Relaxed structures: Sn2Ge3Si7

A uniaxial stress strained Sn2Ge3Si7 along [001]. Positive strain is tensile. Indices refer to the conventional cell of the ordered crystal (Cm). The atoms and the rest of the lattice relaxed, so that the only stress is the imposed one.

Sn2Ge3Si7 (Cm), relaxed in r2SCAN (VASP):
{"group": "Cm", "cell": {"a": 20.961, "b": 3.959, "c": 6.595, "beta": 90.13}, "sites": [["Ge", "2a", 0.052, 0.5, 0.4349], ["Ge", "2a", 0.2176, 0, 0.0412], ["Ge", "2a", 0.2825, 0.5, 0.9603], ["Si", "2a", 0.0537, 0.5, 0.0602], ["Si", "2a", 0.1002, 0, 0.5739], ["Si", "2a", 0.1056, 0, 0.9338], ["Si", "2a", 0.3946, 0.5, 0.0667], ["Si", "2a", 0.4011, 0.5, 0.4285], ["Si", "2a", 0.4456, 0, 0.9338], ["Si", "2a", 0.4463, 0, 0.5653], ["Sn", "2a", 0.2119, 0, 0.4315], ["Sn", "2a", 0.2889, 0.5, 0.5699]]}

Sn2Ge3Si7 (Cm), relaxed in PBEsol (VASP):
{"group": "Cm", "cell": {"a": 21.038, "b": 3.924, "c": 6.577, "beta": 90.12}, "sites": [["Ge", "2a", 0.0516, 0.5, 0.4339], ["Ge", "2a", 0.217, 0, 0.0381], ["Ge", "2a", 0.2831, 0.5, 0.9635], ["Si", "2a", 0.0533, 0.5, 0.0604], ["Si", "2a", 0.0998, 0, 0.5748], ["Si", "2a", 0.1054, 0, 0.9345], ["Si", "2a", 0.3948, 0.5, 0.0659], ["Si", "2a", 0.4015, 0.5, 0.4274], ["Si", "2a", 0.446, 0, 0.9337], ["Si", "2a", 0.4466, 0, 0.5663], ["Sn", "2a", 0.211, 0, 0.4303], ["Sn", "2a", 0.29, 0.5, 0.5712]]}

Sn2Ge3Si7 (Cm), -1.5% uniaxial strain along [001], relaxed in r2SCAN (VASP):
{"group": "Cm", "cell": {"a": 21.016, "b": 3.968, "c": 6.496, "beta": 90.14}, "sites": [["Ge", "2a", 0.0519, 0.5, 0.4354], ["Ge", "2a", 0.2176, 0, 0.0396], ["Ge", "2a", 0.2825, 0.5, 0.9617], ["Si", "2a", 0.0536, 0.5, 0.0595], ["Si", "2a", 0.0999, 0, 0.573], ["Si", "2a", 0.1056, 0, 0.9352], ["Si", "2a", 0.3946, 0.5, 0.0655], ["Si", "2a", 0.4014, 0.5, 0.4294], ["Si", "2a", 0.4456, 0, 0.9347], ["Si", "2a", 0.4464, 0, 0.5647], ["Sn", "2a", 0.2118, 0, 0.4337], ["Sn", "2a", 0.2891, 0.5, 0.5675]]}

Sn2Ge3Si7 (Cm), -1.5% uniaxial strain along [001], relaxed in PBEsol (VASP):
{"group": "Cm", "cell": {"a": 21.12, "b": 3.931, "c": 6.478, "beta": 90.14}, "sites": [["Ge", "2a", 0.0515, 0.5, 0.4346], ["Ge", "2a", 0.217, 0, 0.0363], ["Ge", "2a", 0.2831, 0.5, 0.9651], ["Si", "2a", 0.0532, 0.5, 0.0595], ["Si", "2a", 0.0995, 0, 0.574], ["Si", "2a", 0.1054, 0, 0.9364], ["Si", "2a", 0.3948, 0.5, 0.0642], ["Si", "2a", 0.4018, 0.5, 0.4281], ["Si", "2a", 0.446, 0, 0.9347], ["Si", "2a", 0.4467, 0, 0.5657], ["Sn", "2a", 0.2107, 0, 0.4326], ["Sn", "2a", 0.2903, 0.5, 0.5688]]}

Sn2Ge3Si7 (Cm), +1.5% uniaxial strain along [001], relaxed in r2SCAN (VASP):
{"group": "Cm", "cell": {"a": 20.925, "b": 3.947, "c": 6.694, "beta": 90.12}, "sites": [["Ge", "2a", 0.0521, 0.5, 0.4342], ["Ge", "2a", 0.2175, 0, 0.0423], ["Ge", "2a", 0.2826, 0.5, 0.9593], ["Si", "2a", 0.0537, 0.5, 0.0606], ["Si", "2a", 0.1005, 0, 0.5748], ["Si", "2a", 0.1057, 0, 0.9323], ["Si", "2a", 0.3946, 0.5, 0.068], ["Si", "2a", 0.4008, 0.5, 0.4279], ["Si", "2a", 0.4456, 0, 0.9333], ["Si", "2a", 0.4463, 0, 0.5658], ["Sn", "2a", 0.212, 0, 0.4292], ["Sn", "2a", 0.2887, 0.5, 0.5723]]}

Sn2Ge3Si7 (Cm), +1.5% uniaxial strain along [001], relaxed in PBEsol (VASP):
{"group": "Cm", "cell": {"a": 20.961, "b": 3.915, "c": 6.675, "beta": 90.12}, "sites": [["Ge", "2a", 0.0517, 0.5, 0.433], ["Ge", "2a", 0.217, 0, 0.0403], ["Ge", "2a", 0.283, 0.5, 0.9618], ["Si", "2a", 0.0534, 0.5, 0.0609], ["Si", "2a", 0.1, 0, 0.5757], ["Si", "2a", 0.1055, 0, 0.9327], ["Si", "2a", 0.3948, 0.5, 0.0674], ["Si", "2a", 0.4013, 0.5, 0.4266], ["Si", "2a", 0.4458, 0, 0.9328], ["Si", "2a", 0.4465, 0, 0.5669], ["Sn", "2a", 0.2112, 0, 0.4286], ["Sn", "2a", 0.2898, 0.5, 0.5734]]}

Sn2Ge3Si7 (Cm), +3% uniaxial strain along [001], relaxed in r2SCAN (VASP):
{"group": "Cm", "cell": {"a": 20.898, "b": 3.932, "c": 6.793, "beta": 90.12}, "sites": [["Ge", "2a", 0.0521, 0.5, 0.4339], ["Ge", "2a", 0.2174, 0, 0.0434], ["Ge", "2a", 0.2826, 0.5, 0.9586], ["Si", "2a", 0.0537, 0.5, 0.0606], ["Si", "2a", 0.1008, 0, 0.5756], ["Si", "2a", 0.1058, 0, 0.9307], ["Si", "2a", 0.3945, 0.5, 0.0692], ["Si", "2a", 0.4005, 0.5, 0.4272], ["Si", "2a", 0.4456, 0, 0.9328], ["Si", "2a", 0.4463, 0, 0.5662], ["Sn", "2a", 0.212, 0, 0.4272], ["Sn", "2a", 0.2887, 0.5, 0.5747]]}

Sn2Ge3Si7 (Cm), +3% uniaxial strain along [001], relaxed in PBEsol (VASP):
{"group": "Cm", "cell": {"a": 20.895, "b": 3.906, "c": 6.774, "beta": 90.13}, "sites": [["Ge", "2a", 0.0518, 0.5, 0.4326], ["Ge", "2a", 0.217, 0, 0.0418], ["Ge", "2a", 0.283, 0.5, 0.9604], ["Si", "2a", 0.0535, 0.5, 0.0612], ["Si", "2a", 0.1002, 0, 0.5766], ["Si", "2a", 0.1055, 0, 0.9308], ["Si", "2a", 0.3948, 0.5, 0.069], ["Si", "2a", 0.4011, 0.5, 0.4259], ["Si", "2a", 0.4457, 0, 0.9321], ["Si", "2a", 0.4464, 0, 0.5674], ["Sn", "2a", 0.2113, 0, 0.4266], ["Sn", "2a", 0.2896, 0.5, 0.5756]]}

Sn2Ge3Si7 (Cm), +3% uniaxial strain along [001], other dimensions held, relaxed in r2SCAN (VASP):
{"group": "Cm", "cell": {"a": 20.961, "b": 3.959, "c": 6.793, "beta": 90.13}, "sites": [["Ge", "2a", 0.0521, 0.5, 0.4342], ["Ge", "2a", 0.2175, 0, 0.0435], ["Ge", "2a", 0.2825, 0.5, 0.9584], ["Si", "2a", 0.0538, 0.5, 0.0604], ["Si", "2a", 0.1008, 0, 0.5751], ["Si", "2a", 0.1057, 0, 0.931], ["Si", "2a", 0.3945, 0.5, 0.0689], ["Si", "2a", 0.4005, 0.5, 0.4278], ["Si", "2a", 0.4455, 0, 0.9331], ["Si", "2a", 0.4462, 0, 0.5658], ["Sn", "2a", 0.2122, 0, 0.4279], ["Sn", "2a", 0.2885, 0.5, 0.5739]]}

Sn2Ge3Si7 (Cm), +3% uniaxial strain along [001], other dimensions held, relaxed in PBEsol (VASP):
{"group": "Cm", "cell": {"a": 21.039, "b": 3.923, "c": 6.774, "beta": 90.12}, "sites": [["Ge", "2a", 0.0518, 0.5, 0.4331], ["Ge", "2a", 0.2171, 0, 0.0417], ["Ge", "2a", 0.283, 0.5, 0.9604], ["Si", "2a", 0.0534, 0.5, 0.0608], ["Si", "2a", 0.1003, 0, 0.5761], ["Si", "2a", 0.1055, 0, 0.9313], ["Si", "2a", 0.3948, 0.5, 0.0686], ["Si", "2a", 0.401, 0.5, 0.4265], ["Si", "2a", 0.4458, 0, 0.9325], ["Si", "2a", 0.4464, 0, 0.567], ["Sn", "2a", 0.2113, 0, 0.4274], ["Sn", "2a", 0.2896, 0.5, 0.5747]]}
